Relaxed structures: AgCl

Biaxial strain was applied to AgCl in the (111) plane. Positive strain is tensile. The atoms and the rest of the lattice relaxed, so that the only stress is the imposed one.

AgCl (Fm-3m), relaxed in PBE+D3(BJ) (CP2K):
{"group": "Fm-3m", "cell": {"a": 5.536}, "sites": [["Ag", "4a", 0, 0, 0], ["Cl", "4b", 0, 0, 0.5]]}

AgCl (Fm-3m), +0.8% biaxial strain in the (111) plane, relaxed in PBEsol (VASP):
{"group": "R-3m", "cell": {"a": 3.881, "c": 9.301}, "sites": [["Ag", "3a", 0, 0, 0], ["Cl", "3b", 0, 0, 0.5]]}

AgCl (Fm-3m), +0.8% biaxial strain in the (111) plane, relaxed in PBE (GPAW):
{"group": "R-3m", "cell": {"a": 4.0, "c": 9.604}, "sites": [["Ag", "3a", 0, 0, 0], ["Cl", "3b", 0, 0, 0.5]]}

AgCl (Fm-3m), +0.8% biaxial strain in the (111) plane, relaxed in r2SCAN (GPAW):
{"group": "R-3m", "cell": {"a": 3.952, "c": 9.478}, "sites": [["Ag", "3a", 0, 0, 0], ["Cl", "3b", 0, 0, 0.5]]}

AgCl (Fm-3m), +0.8% biaxial strain in the (111) plane, relaxed in PBE+D3(BJ) (CP2K):
{"group": "R-3m", "cell": {"a": 3.946, "c": 9.455}, "sites": [["Ag", "3a", 0, 0, 0], ["Cl", "3b", 0, 0, 0.5]]}

AgCl (Fm-3m), +1.6% biaxial strain in the (111) plane, relaxed in PBEsol (VASP):
{"group": "R-3m", "cell": {"a": 3.912, "c": 9.17}, "sites": [["Ag", "3a", 0, 0, 0], ["Cl", "3b", 0, 0, 0.5]]}

AgCl (Fm-3m), +1.6% biaxial strain in the (111) plane, relaxed in PBE (GPAW):
{"group": "R-3m", "cell": {"a": 4.032, "c": 9.486}, "sites": [["Ag", "3a", 0, 0, 0], ["Cl", "3b", 0, 0, 0.5]]}

AgCl (Fm-3m), +1.6% biaxial strain in the (111) plane, relaxed in r2SCAN (GPAW):
{"group": "R-3m", "cell": {"a": 3.983, "c": 9.345}, "sites": [["Ag", "3a", 0, 0, 0], ["Cl", "3b", 0, 0, 0.5]]}

AgCl (Fm-3m), +1.6% biaxial strain in the (111) plane, relaxed in PBE+D3(BJ) (CP2K):
{"group": "R-3m", "cell": {"a": 3.977, "c": 9.317}, "sites": [["Ag", "3a", 0, 0, 0], ["Cl", "3b", 0, 0, 0.5]]}

AgCl (Fm-3m), +2.4% biaxial strain in the (111) plane, relaxed in PBEsol (VASP):
{"group": "R-3m", "cell": {"a": 3.942, "c": 9.039}, "sites": [["Ag", "3a", 0, 0, 0], ["Cl", "3b", 0, 0, 0.5]]}

AgCl (Fm-3m), +2.4% biaxial strain in the (111) plane, relaxed in PBE (GPAW):
{"group": "R-3m", "cell": {"a": 4.064, "c": 9.367}, "sites": [["Ag", "3a", 0, 0, 0], ["Cl", "3b", 0, 0, 0.5]]}

AgCl (Fm-3m), +2.4% biaxial strain in the (111) plane, relaxed in r2SCAN (GPAW):
{"group": "R-3m", "cell": {"a": 4.014, "c": 9.218}, "sites": [["Ag", "3a", 0, 0, 0], ["Cl", "3b", 0, 0, 0.5]]}

AgCl (Fm-3m), +2.4% biaxial strain in the (111) plane, relaxed in PBE+D3(BJ) (CP2K):
{"group": "R-3m", "cell": {"a": 4.008, "c": 9.178}, "sites": [["Ag", "3a", 0, 0, 0], ["Cl", "3b", 0, 0, 0.5]]}

AgCl (Fm-3m), +2.4% biaxial strain in the (111) plane, other dimensions held, relaxed in PBEsol (VASP):
{"group": "R-3m", "cell": {"a": 3.942, "c": 9.43}, "sites": [["Ag", "3a", 0, 0, 0], ["Cl", "3b", 0, 0, 0.5]]}

AgCl (Fm-3m), +2.4% biaxial strain in the (111) plane, other dimensions held, relaxed in PBE (GPAW):
{"group": "R-3m", "cell": {"a": 4.064, "c": 9.721}, "sites": [["Ag", "3a", 0, 0, 0], ["Cl", "3b", 0, 0, 0.5]]}

AgCl (Fm-3m), +2.4% biaxial strain in the (111) plane, other dimensions held, relaxed in r2SCAN (GPAW):
{"group": "R-3m", "cell": {"a": 4.014, "c": 9.603}, "sites": [["Ag", "3a", 0, 0, 0], ["Cl", "3b", 0, 0, 0.5]]}

AgCl (Fm-3m), +2.4% biaxial strain in the (111) plane, other dimensions held, relaxed in PBE+D3(BJ) (CP2K):
{"group": "R-3m", "cell": {"a": 4.008, "c": 9.589}, "sites": [["Ag", "3a", 0, 0, 0], ["Cl", "3b", 0, 0, 0.5]]}
